Relaxed structures: IrAl5

One point defect at a time was put into IrAl5: Ir vacancy; Ir interstitial. The perfect cell has 48 atoms. Its lattice was held, and the atoms relaxed.

IrAl5 (I4/mcm), relaxed in r2SCAN:
{"group": "I4/mcm", "cell": {"a": 6.42, "c": 9.66}, "sites": [["Al", "4c", 0, 0, 0], ["Al", "16l", 0.1529, 0.3471, 0.145], ["Ir", "4a", 0, 0, 0.25]]}

IrAl5 (I4/mcm), relaxed in PBEsol:
{"group": "I4/mcm", "cell": {"a": 6.379, "c": 9.72}, "sites": [["Al", "4c", 0, 0, 0], ["Al", "16l", 0.1531, 0.3469, 0.1441], ["Ir", "4a", 0, 0, 0.25]]}

A neutral Ir vacancy in IrAl5 (I4/mcm), 48-atom cell, relaxed in r2SCAN:
{"group": "I422", "cell": {"a": 9.08, "c": 19.321}, "sites": [["Al", "4e", 0, 0, 0.1152], ["Al", "4e", 0, 0, 0.3732], ["Al", "8f", 0, 0.5, 0.1255], ["Al", "16k", 0.0953, 0.2495, 0.4461], ["Al", "16k", 0.097, 0.2483, 0.8034], ["Al", "16k", 0.0977, 0.2492, 0.3016], ["Al", "16k", 0.0983, 0.2516, 0.9473], ["Ir", "2b", 0, 0, 0.5], ["Ir", "4c", 0, 0.5, 0], ["Ir", "4d", 0, 0.5, 0.25], ["Ir", "4e", 0, 0, 0.2466]]}

A neutral Ir vacancy in IrAl5 (I4/mcm), 48-atom cell, relaxed in PBEsol:
{"group": "I422", "cell": {"a": 9.021, "c": 19.44}, "sites": [["Al", "4e", 0, 0, 0.1158], ["Al", "4e", 0, 0, 0.3733], ["Al", "8f", 0, 0.5, 0.1256], ["Al", "16k", 0.095, 0.2495, 0.4458], ["Al", "16k", 0.097, 0.2486, 0.8036], ["Al", "16k", 0.098, 0.2494, 0.3022], ["Al", "16k", 0.0985, 0.2516, 0.9469], ["Ir", "2b", 0, 0, 0.5], ["Ir", "4c", 0, 0.5, 0], ["Ir", "4d", 0, 0.5, 0.25], ["Ir", "4e", 0, 0, 0.2469]]}

A neutral Ir interstitial in IrAl5 (I4/mcm), 48-atom cell, relaxed in r2SCAN:
{"group": "Imm2", "cell": {"a": 9.08, "b": 19.321, "c": 9.08}, "sites": [["Al", "4c", 0.2431, 0.5, 0.7527], ["Al", "4c", 0.2477, 0.5, 0.2409], ["Al", "4d", 0, 0.0725, 0.6539], ["Al", "4d", 0, 0.0788, 0.3543], ["Al", "4d", 0, 0.1813, 0.8451], ["Al", "4d", 0, 0.1829, 0.1499], ["Al", "4d", 0, 0.3215, 0.8484], ["Al", "4d", 0, 0.3236, 0.1547], ["Al", "4d", 0, 0.4257, 0.6505], ["Al", "4d", 0, 0.4279, 0.3496], ["Al", "8e", 0.1474, 0.3198, 0.5009], ["Al", "8e", 0.1519, 0.427, 0.999], ["Al", "8e", 0.1529, 0.0829, 0.9971], ["Al", "8e", 0.1554, 0.1783, 0.5022], ["Al", "8e", 0.2481, 0.2508, 0.253], ["Ir", "2a", 0, 0, 0.1259], ["Ir", "8e", 0.2473, 0.3733, 0.7498], ["Ir", "8e", 0.2498, 0.1243, 0.7516]]}

A neutral Ir interstitial in IrAl5 (I4/mcm), 48-atom cell, relaxed in PBEsol:
{"group": "Imm2", "cell": {"a": 9.021, "b": 19.44, "c": 9.021}, "sites": [["Al", "4c", 0.242, 0.5, 0.7534], ["Al", "4c", 0.2473, 0.5, 0.2421], ["Al", "4d", 0, 0.0718, 0.6546], ["Al", "4d", 0, 0.0782, 0.357], ["Al", "4d", 0, 0.181, 0.8449], ["Al", "4d", 0, 0.1823, 0.1495], ["Al", "4d", 0, 0.3211, 0.8484], ["Al", "4d", 0, 0.323, 0.1543], ["Al", "4d", 0, 0.4263, 0.6497], ["Al", "4d", 0, 0.4283, 0.3488], ["Al", "8e", 0.1476, 0.3195, 0.5006], ["Al", "8e", 0.1519, 0.4275, 0.9991], ["Al", "8e", 0.1552, 0.1786, 0.5022], ["Al", "8e", 0.1562, 0.081, 0.9963], ["Al", "8e", 0.2477, 0.2507, 0.2527], ["Ir", "2a", 0, 0, 0.1291], ["Ir", "8e", 0.2475, 0.3733, 0.7498], ["Ir", "8e", 0.2499, 0.3755, 0.2508]]}
